Relaxed structures: LiCl

In LiCl, one Li atom in 16 was replaced by Mg, Pt or Pb. All runs used one cell of 32 atoms, in which the atoms and the lattice relaxed.

Mg substituting for Li in LiCl (Fm-3m), 1 in 16, relaxed in PBEsol (Quantum ESPRESSO):
{"group": "Im-3m", "cell": {"a": 10.274}, "sites": [["Cl", "8c", 0.25, 0.25, 0.25], ["Cl", "12d", 0, 0.25, 0.5], ["Cl", "12e", 0, 0, 0.2626], ["Li", "6b", 0, 0, 0.5], ["Li", "24h", 0, 0.2536, 0.2536], ["Mg", "2a", 0, 0, 0]]}

Pt substituting for Li in LiCl (Fm-3m), 1 in 16, spin-polarized, relaxed in PBEsol (Quantum ESPRESSO):
{"group": "I4/mmm", "cell": {"a": 10.054, "c": 10.528}, "sites": [["Cl", "4d", 0, 0.5, 0.25], ["Cl", "4e", 0, 0, 0.2822], ["Cl", "8f", 0.25, 0.25, 0.25], ["Cl", "8i", 0, 0.2442, 0], ["Cl", "8j", 0, 0.2584, 0.5], ["Li", "2b", 0, 0, 0.5], ["Li", "4c", 0, 0.5, 0], ["Li", "8h", 0.2477, 0.2477, 0.5], ["Li", "16n", 0, 0.2466, 0.2536], ["Pt", "2a", 0, 0, 0]]}

Pb substituting for Li in LiCl (Fm-3m), 1 in 16, spin-polarized, relaxed in PBEsol (Quantum ESPRESSO):
{"group": "Im-3m", "cell": {"a": 10.414}, "sites": [["Cl", "8c", 0.25, 0.25, 0.25], ["Cl", "12d", 0, 0.25, 0.5], ["Cl", "12e", 0, 0, 0.2779], ["Li", "6b", 0, 0, 0.5], ["Li", "24h", 0, 0.2563, 0.2563], ["Pb", "2a", 0, 0, 0]]}
